Relaxed structures: SnGeTe2

In SnGeTe2, every Te atom was replaced by S or Se. Each began in the structure of SnGeTe2, and the atoms and the lattice relaxed within its symmetry.

SnGeTe2 (P4/mmm), unstable to distortion according to a learned potential, relaxed in SCAN (GPAW):
{"group": "P4/mmm", "cell": {"a": 4.338, "c": 6.136}, "sites": [["Ge", "1d", 0.5, 0.5, 0.5], ["Sn", "1a", 0, 0, 0], ["Te", "1b", 0, 0, 0.5], ["Te", "1c", 0.5, 0.5, 0]]}

SnGeS2 (P4/mmm), unstable to distortion according to a learned potential, relaxed in r2SCAN (VASP):
{"group": "P4/mmm", "cell": {"a": 3.975, "c": 5.616}, "sites": [["Ge", "1d", 0.5, 0.5, 0.5], ["S", "1b", 0, 0, 0.5], ["S", "1c", 0.5, 0.5, 0], ["Sn", "1a", 0, 0, 0]]}

SnGeS2 (P4/mmm), unstable to distortion according to a learned potential, relaxed in LDA (Quantum ESPRESSO):
{"group": "P4/mmm", "cell": {"a": 3.898, "c": 5.507}, "sites": [["Ge", "1d", 0.5, 0.5, 0.5], ["S", "1b", 0, 0, 0.5], ["S", "1c", 0.5, 0.5, 0], ["Sn", "1a", 0, 0, 0]]}

SnGeSe2 (P4/mmm), unstable to distortion according to a learned potential, relaxed in LDA (Quantum ESPRESSO):
{"group": "P4/mmm", "cell": {"a": 4.043, "c": 5.717}, "sites": [["Ge", "1d", 0.5, 0.5, 0.5], ["Se", "1b", 0, 0, 0.5], ["Se", "1c", 0.5, 0.5, 0], ["Sn", "1a", 0, 0, 0]]}

SnGeSe2 (P4/mmm), unstable to distortion according to a learned potential, relaxed in SCAN (GPAW):
{"group": "P4/mmm", "cell": {"a": 4.115, "c": 5.818}, "sites": [["Ge", "1d", 0.5, 0.5, 0.5], ["Se", "1b", 0, 0, 0.5], ["Se", "1c", 0.5, 0.5, 0], ["Sn", "1a", 0, 0, 0]]}
